Relaxed structures from a DFT study of interstitial Pd in HfO2 (Pca21)

They can include metastable forms and reference structures, such as a clean host or a free molecule. Learned potentials proposed many of the starting structures, and made any amorphous part.

A periodic cell (Hf32O64Pd, charge +3, net moment 1 μB), relaxed in HSE06:
97
Lattice="10.4923 0 0 5.2462 -10.0601 0 5.2462 0 -10.1175" pbc="T T T"
Hf 10.652 -8.884 -10.101
Hf 13.243 -5.987 -10.098
Hf 13.43 -1.221 -10.068
Hf 16.439 -8.848 -9.969
Pd 13.793 -8.71 -9.874
O 15.006 -10.041 -9.039
O 12.445 -9.873 -8.998
O 14.995 -0.113 -8.905
O 17.683 -9.976 -8.831
O 11.876 -5.179 -8.822
O 17.147 -5.207 -8.836
O 9.279 -4.802 -8.839
O 14.516 -4.816 -8.848
O 8.611 -7.222 -8.41
O 6.043 -2.786 -8.437
O 11.241 -2.785 -8.362
O 11.185 -7.855 -8.26
O 13.77 -7.159 -8.314
O 8.59 -2.189 -8.313
O 13.848 -2.24 -8.259
O 16.522 -7.825 -8.175
Hf 10.277 -6.189 -7.584
Hf 15.563 -6.159 -7.569
Hf 7.691 -3.871 -7.576
Hf 12.908 -3.854 -7.539
Hf 10.317 -1.251 -7.486
Hf 5.064 -1.358 -7.426
Hf 12.852 -8.68 -7.269
Hf 18.294 -8.702 -7.32
O 14.255 -9.913 -6.375
O 6.391 -0.126 -6.363
O 9.035 -9.976 -6.305
O 6.438 -5.234 -6.29
O 11.664 -5.245 -6.295
O 9.047 -4.86 -6.291
O 14.319 -4.843 -6.311
O 11.646 -0.143 -6.341
O 9.579 -7.342 -5.918
O 14.86 -7.287 -5.888
O 7.03 -2.803 -5.871
O 12.303 -2.861 -5.805
O 9.698 -2.217 -5.775
O 4.44 -2.252 -5.689
O 7.055 -7.866 -5.606
O 12.239 -7.821 -5.588
Hf 15.808 -8.899 -5.067
Hf 7.975 -1.2 -5.063
Hf 10.538 -8.919 -5.009
Hf 8.01 -6.174 -4.98
Hf 13.271 -6.151 -5.005
Hf 5.397 -3.893 -4.996
Hf 10.61 -3.889 -5.02
Hf 13.205 -1.228 -5.037
O 9.179 -9.897 -3.808
O 14.446 -9.886 -3.825
O 11.84 -5.258 -3.77
O 6.626 -5.22 -3.754
O 9.257 -4.887 -3.765
O 14.482 -4.857 -3.786
O 6.573 -0.229 -3.824
O 11.802 -0.236 -3.832
O 13.823 -7.215 -3.278
O 11.18 -2.87 -3.268
O 8.548 -2.183 -3.296
O 11.129 -7.962 -3.195
O 5.884 -7.924 -3.227
O 8.577 -7.241 -3.236
O 5.948 -2.871 -3.232
O 3.301 -2.193 -3.248
Hf 7.615 -8.952 -2.655
Hf 12.947 -8.924 -2.588
Hf 12.919 -3.876 -2.556
Hf 10.325 -6.255 -2.512
Hf 5.056 -6.222 -2.504
Hf 7.694 -3.826 -2.504
Hf 5.062 -1.176 -2.526
Hf 10.296 -1.172 -2.537
O 8.918 -10.012 -1.379
O 14.324 -9.852 -1.257
O 9.113 -4.881 -1.27
O 3.851 -4.817 -1.279
O 1.155 -0.157 -1.269
O 11.692 -5.266 -1.25
O 6.469 -5.203 -1.248
O 6.508 -0.223 -1.246
O 12.543 -7.782 -0.858
O 7.195 -7.767 -0.772
O 12.397 -2.929 -0.771
O 4.548 -2.213 -0.77
O 9.798 -2.24 -0.807
O 4.604 -7.158 -0.701
O 7.212 -2.888 -0.686
O 9.801 -7.33 -0.556
Hf 13.339 -6.123 -0.013
Hf 10.673 -3.885 -0.024
Hf 5.433 -3.835 -0.003
Hf 2.83 -1.374 -0.018

A periodic cell (Hf32O64Pd, charge +2), relaxed in HSE06:
97
Lattice="10.4923 0 0 5.2462 -10.0601 0 5.2462 0 -10.1175" pbc="T T T"
Hf 10.589 -8.882 -10.082
Hf 16.241 -8.798 -10.072
Hf 13.32 -1.195 -10.103
Hf 8 -1.316 -10.032
Pd 13.686 -8.689 -9.865
O 14.786 -9.992 -8.952
O 11.912 -5.188 -8.858
O 17.159 -5.219 -8.86
O 14.524 -4.858 -8.851
O 9.295 -4.819 -8.854
O 19.831 -9.885 -8.814
O 12.07 -0.118 -8.826
O 6.671 -0.25 -8.748
O 13.741 -7.306 -8.4
O 11.168 -7.891 -8.286
O 16.509 -7.86 -8.268
O 8.595 -7.191 -8.336
O 5.979 -2.871 -8.326
O 11.233 -2.826 -8.341
O 8.601 -2.205 -8.28
O 13.853 -2.195 -8.311
Hf 10.31 -6.191 -7.578
Hf 15.591 -6.191 -7.589
Hf 7.698 -3.88 -7.566
Hf 12.942 -3.839 -7.562
Hf 5.08 -1.21 -7.564
Hf 18.274 -8.86 -7.51
Hf 10.366 -1.204 -7.539
Hf 12.773 -8.886 -7.36
O 14.284 -9.902 -6.355
O 9.068 -9.902 -6.268
O 6.448 -5.24 -6.332
O 11.705 -5.223 -6.325
O 9.08 -4.852 -6.316
O 14.334 -4.852 -6.34
O 11.692 -0.176 -6.32
O 6.386 -0.18 -6.233
O 14.963 -7.24 -5.87
O 9.748 -7.227 -5.803
O 7.148 -2.867 -5.78
O 12.38 -2.858 -5.794
O 4.513 -2.202 -5.778
O 9.776 -2.176 -5.767
O 7.147 -7.896 -5.728
O 12.333 -7.868 -5.679
Hf 15.873 -8.887 -5.088
Hf 5.406 -3.863 -5.063
Hf 10.585 -8.882 -4.961
Hf 8.039 -6.204 -5.036
Hf 13.288 -6.17 -5.045
Hf 10.644 -3.865 -5.043
Hf 8.023 -1.196 -5.031
Hf 13.272 -1.21 -5.04
O 14.51 -9.862 -3.807
O 6.638 -5.212 -3.801
O 11.887 -5.222 -3.803
O 9.258 -4.839 -3.793
O 14.509 -4.837 -3.81
O 6.636 -0.199 -3.768
O 11.86 -0.215 -3.811
O 9.238 -9.883 -3.735
O 5.926 -7.877 -3.294
O 8.598 -7.217 -3.258
O 13.838 -7.192 -3.277
O 11.196 -2.858 -3.25
O 5.946 -2.842 -3.264
O 3.332 -2.178 -3.252
O 11.194 -7.905 -3.189
O 8.578 -2.148 -3.242
Hf 7.622 -8.897 -2.641
Hf 12.979 -8.899 -2.571
Hf 12.94 -3.867 -2.555
Hf 7.691 -3.828 -2.565
Hf 5.076 -6.19 -2.537
Hf 10.345 -6.197 -2.519
Hf 5.074 -1.199 -2.5
Hf 10.326 -1.164 -2.513
O 8.893 -9.89 -1.253
O 14.307 -9.863 -1.25
O 6.484 -5.172 -1.286
O 11.75 -5.205 -1.277
O 3.872 -4.807 -1.282
O 9.117 -4.75 -1.29
O 6.465 -0.181 -1.252
O 1.146 -0.094 -1.246
O 12.553 -7.843 -0.763
O 7.147 -7.709 -0.822
O 1.905 -2.876 -0.752
O 4.594 -7.169 -0.726
O 9.919 -7.082 -0.681
O 7.168 -2.844 -0.738
O 4.521 -2.168 -0.728
O 9.825 -2.149 -0.701
Hf 13.34 -6.133 -0.004
Hf 8.043 -5.981 -0.048
Hf 10.68 -3.86 -0.004
Hf 5.427 -3.828 -0.009

A periodic cell (Hf32O64Pd, charge +1, net moment 1 μB), relaxed in HSE06:
97
Lattice="10.4923 0 0 5.2462 -10.0601 0 5.2462 0 -10.1175" pbc="T T T"
Hf 10.619 -8.877 -10.095
Hf 16.155 -8.857 -10.087
Hf 8.043 -1.271 -10.051
Hf 13.324 -1.187 -10.111
Pd 13.61 -8.622 -9.828
O 14.763 -10.059 -8.94
O 11.895 -5.194 -8.858
O 17.142 -5.228 -8.857
O 9.281 -4.831 -8.856
O 14.516 -4.823 -8.861
O 19.826 -9.875 -8.835
O 12.049 -0.136 -8.838
O 6.667 -0.263 -8.749
O 11.168 -7.887 -8.292
O 16.474 -7.883 -8.284
O 8.581 -7.187 -8.321
O 5.963 -2.883 -8.311
O 11.228 -2.843 -8.333
O 8.598 -2.227 -8.287
O 13.844 -2.179 -8.304
O 13.753 -7.175 -8.234
Hf 10.309 -6.185 -7.581
Hf 15.566 -6.199 -7.592
Hf 7.688 -3.883 -7.571
Hf 12.948 -3.845 -7.572
Hf 5.084 -1.198 -7.574
Hf 18.254 -8.866 -7.539
Hf 10.365 -1.22 -7.538
Hf 12.8 -8.869 -7.375
O 9.075 -9.893 -6.301
O 14.295 -9.893 -6.349
O 6.452 -5.237 -6.319
O 11.71 -5.222 -6.324
O 9.084 -4.845 -6.318
O 14.34 -4.833 -6.329
O 11.703 -0.184 -6.323
O 6.399 -0.171 -6.24
O 9.764 -7.213 -5.801
O 15.002 -7.216 -5.811
O 7.155 -2.862 -5.778
O 12.384 -2.857 -5.798
O 4.527 -2.192 -5.777
O 7.162 -7.899 -5.749
O 12.352 -7.868 -5.672
O 9.776 -2.176 -5.749
Hf 15.889 -8.887 -5.087
Hf 5.414 -3.861 -5.055
Hf 13.283 -1.2 -5.058
Hf 10.596 -8.874 -4.979
Hf 8.037 -6.203 -5.044
Hf 13.304 -6.171 -5.043
Hf 10.655 -3.868 -5.04
Hf 8.027 -1.189 -5.032
O 9.241 -9.883 -3.784
O 14.517 -9.863 -3.807
O 6.653 -5.22 -3.789
O 11.9 -5.219 -3.798
O 9.265 -4.838 -3.793
O 14.529 -4.849 -3.796
O 6.641 -0.191 -3.771
O 11.876 -0.215 -3.804
O 5.93 -7.889 -3.312
O 8.603 -7.222 -3.271
O 13.832 -7.192 -3.257
O 5.955 -2.845 -3.264
O 3.336 -2.187 -3.273
O 11.19 -7.906 -3.192
O 11.197 -2.861 -3.244
O 8.581 -2.143 -3.234
Hf 7.648 -8.898 -2.612
Hf 12.975 -8.895 -2.558
Hf 7.688 -3.823 -2.554
Hf 5.09 -6.213 -2.52
Hf 10.335 -6.201 -2.516
Hf 12.952 -3.862 -2.541
Hf 5.067 -1.177 -2.516
Hf 10.337 -1.162 -2.519
O 9.002 -9.924 -1.316
O 14.334 -9.858 -1.261
O 11.735 -5.207 -1.274
O 6.463 -5.146 -1.28
O 3.855 -4.829 -1.274
O 9.103 -4.768 -1.287
O 6.49 -0.206 -1.259
O 1.188 -0.114 -1.242
O 7.049 -7.654 -0.912
O 4.53 -2.191 -0.753
O 12.504 -7.868 -0.747
O 4.547 -7.184 -0.717
O 9.886 -7.099 -0.685
O 1.919 -2.869 -0.739
O 7.18 -2.849 -0.719
O 9.83 -2.148 -0.706
Hf 13.312 -6.159 -0.004
Hf 8.025 -6.005 -0.037
Hf 10.682 -3.853 -0.003
Hf 5.413 -3.832 -0.005

A periodic cell (Hf32O64Pd), relaxed in HSE06:
97
Lattice="10.4923 0 0 5.2462 -10.0601 0 5.2462 0 -10.1175" pbc="T T T"
Hf 10.689 -8.87 -10.086
Hf 8.073 -1.156 -10.07
Pd 13.713 -8.169 -9.399
O 19.812 -9.874 -8.853
O 11.901 -5.227 -8.921
O 17.158 -5.223 -8.88
O 14.506 -4.925 -8.911
O 9.284 -4.833 -8.884
O 12.01 -0.171 -8.858
O 9.487 -0.018 -8.942
O 6.66 -0.25 -8.763
O 16.429 -7.901 -8.295
O 8.565 -7.18 -8.312
O 5.94 -2.904 -8.288
O 11.221 -2.878 -8.339
O 8.591 -2.21 -8.292
O 13.846 -2.203 -8.323
O 11.149 -7.903 -8.244
Hf 18.225 -8.883 -7.582
Hf 10.313 -6.183 -7.609
Hf 7.706 -3.872 -7.602
Hf 12.963 -3.89 -7.616
Hf 5.075 -1.194 -7.586
Hf 10.372 -1.223 -7.562
O 13.74 -7.099 -7.523
Hf 15.586 -6.216 -7.537
Hf 12.773 -8.889 -7.272
O 11.737 -5.235 -6.365
O 9.11 -4.839 -6.355
O 9.065 -9.887 -6.321
O 14.32 -9.884 -6.321
O 6.494 -5.225 -6.343
O 14.394 -4.759 -6.341
O 11.714 -0.197 -6.326
O 6.375 -0.211 -6.216
O 7.199 -7.911 -5.775
O 9.805 -7.192 -5.791
O 7.18 -2.867 -5.771
O 12.404 -2.866 -5.829
O 4.54 -2.165 -5.765
O 9.791 -2.179 -5.752
O 12.366 -7.957 -5.491
O 15.192 -7.094 -5.541
Hf 8.05 -6.198 -5.083
Hf 13.346 -6.204 -5.12
Hf 5.421 -3.859 -5.078
Hf 10.686 -3.874 -5.073
Hf 13.283 -1.202 -5.071
Hf 10.575 -8.876 -4.956
Hf 15.938 -8.892 -5.043
Hf 8.048 -1.192 -5.025
O 9.238 -9.897 -3.783
O 14.536 -9.864 -3.794
O 6.656 -5.225 -3.829
O 11.919 -5.235 -3.838
O 9.269 -4.828 -3.844
O 14.518 -4.835 -3.816
O 6.648 -0.208 -3.764
O 11.904 -0.206 -3.786
O 8.601 -7.204 -3.299
O 11.208 -2.866 -3.26
O 5.962 -2.846 -3.276
O 3.336 -2.184 -3.268
O 5.959 -7.925 -3.246
O 13.801 -7.175 -3.215
O 8.603 -2.128 -3.227
O 11.156 -7.95 -3.135
Hf 5.066 -6.233 -2.573
Hf 10.352 -6.193 -2.562
Hf 7.69 -3.806 -2.614
Hf 7.707 -8.881 -2.549
Hf 12.975 -8.897 -2.55
Hf 12.961 -3.867 -2.546
Hf 5.073 -1.171 -2.531
Hf 10.369 -1.157 -2.51
O 6.441 -5.136 -1.361
O 9.145 -4.718 -1.367
O 9.122 -9.861 -1.295
O 14.379 -9.851 -1.266
O 11.741 -5.215 -1.293
O 3.856 -4.84 -1.29
O 6.523 -0.243 -1.271
O 1.264 -0.146 -1.225
O 7.094 -7.724 -0.887
O 9.842 -7.115 -0.773
O 4.544 -2.178 -0.762
O 12.483 -7.91 -0.716
O 4.572 -7.181 -0.703
O 1.948 -2.857 -0.714
O 7.207 -2.884 -0.721
O 9.852 -2.139 -0.701
Hf 7.986 -5.932 -0.205
Hf 10.798 -8.908 -0.037
Hf 13.308 -6.19 -0.021
Hf 10.714 -3.853 -0.005
Hf 5.397 -3.828 -0.034
Hf 8.089 -1.183 -0.01

A periodic cell (Hf32O64Pd, charge -1, net moment 1 μB), relaxed in HSE06:
97
Lattice="10.4923 0 0 5.2462 -10.0601 0 5.2462 0 -10.1175" pbc="T T T"
Hf 10.705 -8.878 -10.091
Hf 8.072 -1.174 -10.067
Pd 13.695 -8.286 -9.43
O 9.55 -0.109 -9.003
O 19.826 -9.871 -8.86
O 11.894 -5.236 -8.929
O 17.148 -5.226 -8.904
O 14.495 -4.924 -8.907
O 9.282 -4.826 -8.89
O 12.042 -0.156 -8.853
O 6.661 -0.252 -8.777
O 11.232 -2.876 -8.358
O 8.564 -7.167 -8.304
O 5.936 -2.902 -8.303
O 8.584 -2.224 -8.281
O 13.85 -2.201 -8.314
O 11.143 -7.898 -8.242
O 16.438 -7.908 -8.243
Hf 18.245 -8.877 -7.579
Hf 10.317 -6.162 -7.614
Hf 7.684 -3.889 -7.616
Hf 12.964 -3.905 -7.618
Hf 5.098 -1.183 -7.591
Hf 10.387 -1.236 -7.568
Hf 15.495 -6.249 -7.527
Hf 12.785 -8.768 -7.242
O 13.545 -6.847 -7.203
O 14.334 -9.852 -6.356
O 6.472 -5.243 -6.37
O 11.691 -5.176 -6.36
O 9.089 -4.837 -6.361
O 9.085 -9.88 -6.328
O 14.415 -4.678 -6.32
O 11.731 -0.203 -6.334
O 6.401 -0.179 -6.237
O 7.229 -7.936 -5.755
O 9.825 -7.184 -5.793
O 7.179 -2.864 -5.783
O 12.399 -2.848 -5.833
O 9.785 -2.163 -5.753
O 4.571 -2.133 -5.75
O 15.235 -7.095 -5.518
O 12.379 -7.988 -5.371
Hf 15.948 -8.905 -5.055
Hf 8.043 -6.202 -5.096
Hf 13.358 -6.204 -5.137
Hf 5.429 -3.857 -5.08
Hf 10.674 -3.857 -5.066
Hf 8.041 -1.17 -5.056
Hf 13.297 -1.204 -5.082
Hf 10.573 -8.882 -4.954
O 9.261 -4.827 -3.852
O 9.235 -9.904 -3.789
O 14.527 -9.868 -3.813
O 6.666 -5.228 -3.839
O 11.916 -5.231 -3.85
O 14.533 -4.848 -3.811
O 6.637 -0.23 -3.766
O 11.901 -0.221 -3.795
O 5.953 -7.946 -3.257
O 8.601 -7.211 -3.318
O 5.962 -2.859 -3.263
O 11.207 -2.87 -3.253
O 3.337 -2.196 -3.284
O 13.808 -7.178 -3.186
O 8.599 -2.133 -3.248
O 11.137 -7.971 -3.106
Hf 7.704 -8.888 -2.561
Hf 12.963 -8.897 -2.557
Hf 5.077 -6.251 -2.569
Hf 10.352 -6.193 -2.578
Hf 12.97 -3.879 -2.557
Hf 7.694 -3.813 -2.609
Hf 5.072 -1.175 -2.526
Hf 10.358 -1.16 -2.519
O 6.446 -5.141 -1.365
O 9.159 -4.726 -1.368
O 9.104 -9.883 -1.314
O 14.374 -9.854 -1.276
O 11.75 -5.224 -1.311
O 3.859 -4.85 -1.294
O 6.515 -0.241 -1.263
O 1.257 -0.154 -1.238
O 7.071 -7.713 -0.935
O 9.855 -7.113 -0.805
O 4.536 -2.208 -0.783
O 12.493 -7.91 -0.706
O 4.576 -7.183 -0.686
O 1.946 -2.872 -0.722
O 7.212 -2.879 -0.726
O 9.85 -2.142 -0.709
Hf 8.013 -5.976 -0.196
Hf 10.803 -8.885 -0.009
Hf 13.309 -6.189 -0.025
Hf 10.712 -3.867 -0.017
Hf 5.41 -3.843 -0.048
Hf 8.09 -1.181 -0.007

A periodic cell (Hf32O64Pd, charge -2), relaxed in HSE06:
97
Lattice="10.4923 0 0 5.2462 -10.0601 0 5.2462 0 -10.1175" pbc="T T T"
Hf 10.618 -3.904 -10.114
Hf 13.263 -1.149 -10.105
Hf 18.428 -6.371 -10.015
O 14.51 -9.872 -8.939
O 19.758 -9.896 -8.914
O 16.734 -7.435 -8.9
O 11.885 -5.231 -8.866
O 17.216 -5.022 -8.903
O 14.482 -4.757 -8.927
O 6.621 -0.241 -8.856
O 9.284 -4.883 -8.832
O 11.859 -0.107 -8.823
O 8.615 -2.211 -8.394
O 11.123 -7.921 -8.277
O 13.783 -7.138 -8.34
O 11.185 -2.873 -8.282
O 5.914 -2.838 -8.285
O 13.759 -2.158 -8.3
O 8.549 -7.193 -8.12
Hf 15.693 -5.995 -7.768
Hf 12.82 -8.91 -7.615
Hf 10.326 -6.199 -7.576
Hf 12.921 -3.875 -7.584
Hf 7.755 -3.808 -7.598
Hf 5.011 -1.155 -7.6
Hf 10.316 -1.147 -7.534
Hf 17.99 -8.821 -7.429
Pd 15.269 -8.333 -7.074
O 8.77 -0.165 -6.517
O 9.012 -9.863 -6.35
O 6.519 -5.268 -6.363
O 14.39 -4.953 -6.36
O 11.739 -5.243 -6.337
O 9.116 -4.812 -6.322
O 6.312 -0.149 -6.332
O 11.747 -0.37 -6.205
O 7.131 -2.895 -5.798
O 4.522 -2.212 -5.771
O 12.504 -7.926 -5.719
O 9.861 -7.133 -5.711
O 12.461 -2.946 -5.739
O 9.785 -2.235 -5.748
O 7.347 -7.965 -5.484
Hf 10.605 -8.884 -5.061
Hf 5.401 -3.931 -5.066
Hf 10.696 -3.883 -5.062
Hf 13.342 -6.229 -4.968
Hf 8.083 -6.148 -5.029
Hf 7.979 -1.25 -5.041
Hf 13.282 -1.193 -5.046
Hf 16.055 -8.738 -4.772
O 15.297 -6.827 -4.668
O 14.516 -9.863 -3.874
O 9.273 -9.884 -3.811
O 6.678 -5.178 -3.797
O 11.898 -5.246 -3.794
O 9.289 -4.833 -3.795
O 14.438 -4.676 -3.755
O 6.612 -0.23 -3.827
O 11.941 -0.173 -3.707
O 11.13 -7.946 -3.253
O 5.958 -2.861 -3.285
O 8.536 -7.155 -3.201
O 11.186 -2.87 -3.235
O 8.575 -2.169 -3.218
O 3.29 -2.142 -3.188
O 13.616 -7.115 -3.017
O 5.947 -7.991 -2.809
Hf 12.919 -8.935 -2.591
Hf 4.97 -6.217 -2.564
Hf 5.057 -1.214 -2.554
Hf 10.325 -6.214 -2.538
Hf 7.684 -3.855 -2.497
Hf 12.938 -3.874 -2.491
Hf 10.33 -1.161 -2.544
Hf 7.764 -8.871 -2.434
O 9.125 -9.908 -1.287
O 14.333 -9.88 -1.326
O 6.428 -5.248 -1.283
O 9.082 -4.839 -1.289
O 6.469 -0.255 -1.28
O 11.658 -5.241 -1.247
O 3.791 -4.881 -1.23
O 1.235 -0.237 -1.237
O 12.435 -7.995 -0.862
O 9.73 -7.245 -0.812
O 4.536 -2.213 -0.753
O 7.153 -2.883 -0.694
O 1.897 -2.847 -0.721
O 9.758 -2.137 -0.729
O 7.223 -7.976 -0.557
O 4.501 -7.198 -0.59
Hf 10.693 -8.886 -0.073
Hf 5.391 -8.91 -0.03
Hf 8.024 -6.21 -0.018
Hf 10.666 -3.793 -0.039
Hf 2.809 -1.169 -0.009

A periodic cell (Hf32O64Pd, charge -3, net moment 1 μB), relaxed in HSE06:
97
Lattice="10.4923 0 0 5.2462 -10.0601 0 5.2462 0 -10.1175" pbc="T T T"
Hf 16.028 -8.843 -10.103
Hf 8.04 -1.118 -10.067
Hf 10.885 -8.827 -9.982
Pd 13.614 -8.347 -9.509
O 9.607 -0.181 -9.072
O 19.837 -9.865 -8.893
O 11.85 -5.273 -8.921
O 17.108 -5.243 -8.918
O 14.448 -4.902 -8.915
O 9.246 -4.802 -8.88
O 12.057 -0.152 -8.866
O 6.596 -0.389 -8.739
O 11.228 -2.896 -8.351
O 8.524 -7.123 -8.265
O 5.891 -2.947 -8.292
O 8.568 -2.233 -8.274
O 13.826 -2.205 -8.309
O 16.46 -7.935 -8.224
O 11.022 -7.959 -8.041
Hf 18.274 -8.883 -7.607
Hf 15.401 -6.3 -7.571
Hf 10.292 -6.136 -7.593
Hf 7.644 -3.898 -7.623
Hf 12.954 -3.935 -7.613
Hf 10.38 -1.253 -7.589
Hf 5.071 -1.196 -7.591
Hf 12.782 -8.707 -7.262
O 13.433 -6.756 -7.141
O 14.328 -9.87 -6.421
O 6.45 -5.269 -6.372
O 9.063 -4.83 -6.36
O 11.751 -0.238 -6.371
O 9.095 -9.888 -6.339
O 11.651 -5.141 -6.34
O 14.407 -4.679 -6.301
O 6.409 -0.165 -6.234
O 7.247 -7.966 -5.779
O 9.838 -7.15 -5.761
O 7.171 -2.875 -5.787
O 12.398 -2.851 -5.828
O 9.782 -2.159 -5.758
O 4.576 -2.154 -5.736
O 15.207 -7.154 -5.608
O 12.426 -8.006 -5.298
Hf 15.941 -8.943 -5.14
Hf 8.024 -6.214 -5.117
Hf 13.383 -6.204 -5.084
Hf 5.428 -3.894 -5.059
Hf 8.02 -1.163 -5.089
Hf 13.309 -1.216 -5.095
Hf 10.585 -8.863 -4.962
Hf 10.663 -3.837 -5.046
O 14.519 -9.88 -3.874
O 9.26 -4.827 -3.856
O 9.243 -9.914 -3.821
O 6.701 -5.246 -3.811
O 11.937 -5.225 -3.84
O 14.579 -4.886 -3.781
O 11.896 -0.25 -3.826
O 6.632 -0.241 -3.769
O 16.417 -7.987 -3.412
O 8.629 -7.249 -3.394
O 5.961 -2.849 -3.272
O 3.33 -2.208 -3.296
O 8.593 -2.139 -3.278
O 11.201 -2.876 -3.239
O 11.138 -7.965 -3.11
O 13.865 -7.191 -3.119
Hf 7.678 -8.882 -2.614
Hf 12.957 -8.901 -2.574
Hf 10.336 -6.189 -2.602
Hf 7.685 -3.8 -2.594
Hf 12.991 -3.888 -2.536
Hf 5.065 -1.163 -2.528
Hf 10.336 -1.143 -2.534
Hf 5.192 -6.375 -2.43
O 9.079 -9.859 -1.361
O 9.136 -4.74 -1.371
O 14.321 -9.896 -1.35
O 6.897 -7.457 -1.31
O 11.732 -5.223 -1.318
O 6.417 -5.034 -1.337
O 3.845 -4.872 -1.27
O 6.475 -0.212 -1.265
O 1.236 -0.127 -1.267
O 9.825 -7.12 -0.875
O 4.496 -2.215 -0.817
O 12.486 -7.899 -0.707
O 1.926 -2.865 -0.719
O 7.19 -2.824 -0.73
O 9.839 -2.149 -0.727
O 4.582 -7.179 -0.553
Hf 7.987 -6.033 -0.183
Hf 13.291 -6.188 -0.012
Hf 10.693 -3.867 -0.029
Hf 5.377 -3.816 -0.039
Hf 8.092 -1.144 -0.028

A periodic cell (Hf32O64Pd, charge -4), relaxed in HSE06:
97
Lattice="10.4923 0 0 5.2462 -10.0601 0 5.2462 0 -10.1175" pbc="T T T"
Hf 13.257 -6.535 -9.863
O 9.671 -0.278 -9.266
O 17.307 -10.044 -8.933
O 19.906 -9.848 -8.933
O 11.912 -5.137 -8.872
O 9.258 -4.844 -8.886
O 6.707 -0.121 -8.871
O 11.529 -7.579 -8.81
O 17.123 -5.293 -8.828
O 14.48 -4.906 -8.832
Pd 14.852 -8.222 -8.45
O 11.228 -2.811 -8.35
O 5.932 -2.909 -8.301
O 8.543 -2.192 -8.3
O 13.831 -2.134 -8.307
O 8.663 -7.212 -8.217
Hf 18.286 -8.916 -7.564
Hf 7.737 -3.905 -7.62
Hf 12.948 -3.864 -7.615
Hf 5.131 -1.17 -7.643
Hf 10.364 -1.171 -7.626
Hf 10.445 -6.333 -7.465
Hf 15.495 -6.069 -7.361
Hf 12.579 -8.658 -7.344
O 16.567 -7.883 -7.246
O 13.362 -6.751 -7.082
O 14.346 -9.836 -6.453
O 9.136 -9.899 -6.401
O 9.121 -4.823 -6.355
O 11.794 -0.252 -6.395
O 6.55 -5.196 -6.279
O 11.689 -5.113 -6.296
O 14.418 -4.613 -6.269
O 6.494 -0.256 -6.329
O 7.196 -2.857 -5.79
O 12.393 -2.844 -5.794
O 4.593 -2.105 -5.76
O 9.787 -2.142 -5.787
O 9.9 -7 -5.504
O 7.459 -8.094 -5.294
O 15.194 -6.939 -5.336
Hf 15.982 -8.805 -5.184
Hf 10.652 -8.848 -5.085
O 12.574 -8.133 -5.104
Hf 10.637 -3.827 -5.063
Hf 13.286 -1.174 -5.127
Hf 8.051 -1.122 -5.127
Hf 8.056 -6.16 -5.015
Hf 13.29 -6.191 -5.043
Hf 5.457 -3.807 -5.039
O 9.231 -9.888 -3.904
O 14.508 -9.84 -3.908
O 6.585 -0.258 -3.857
O 11.817 -0.25 -3.89
O 6.641 -5.215 -3.78
O 11.863 -5.212 -3.794
O 9.216 -4.76 -3.817
O 14.489 -4.779 -3.778
O 5.957 -2.871 -3.257
O 3.283 -2.178 -3.317
O 8.555 -2.136 -3.251
O 5.84 -7.977 -3.207
O 8.534 -7.078 -3.191
O 11.175 -2.876 -3.225
O 13.725 -7.073 -3.068
O 11.051 -8.016 -2.973
Hf 7.67 -8.853 -2.754
Hf 12.936 -8.869 -2.694
Hf 5.056 -6.204 -2.563
Hf 5.044 -1.199 -2.634
Hf 10.296 -1.153 -2.598
Hf 10.267 -6.142 -2.543
Hf 7.693 -3.859 -2.466
Hf 12.944 -3.864 -2.518
O 9.038 -9.887 -1.46
O 14.34 -9.836 -1.371
O 6.526 -0.309 -1.39
O 11.712 -5.237 -1.252
O 6.358 -5.13 -1.324
O 3.798 -4.875 -1.272
O 9.134 -4.75 -1.284
O 1.251 -0.234 -1.348
O 7.175 -7.889 -0.986
O 9.723 -7.118 -0.858
O 4.484 -2.268 -0.891
O 12.421 -7.914 -0.662
O 4.542 -7.201 -0.727
O 1.91 -2.904 -0.688
O 7.183 -2.837 -0.687
O 9.82 -2.131 -0.709
Hf 10.617 -8.894 -0.445
Hf 5.504 -8.891 -0.153
Hf 13.309 -6.213 -0.006
Hf 5.4 -3.876 -0.015
Hf 10.624 -3.903 -0.007
Hf 2.809 -1.18 -0.029
Hf 8.064 -1.117 -0.045
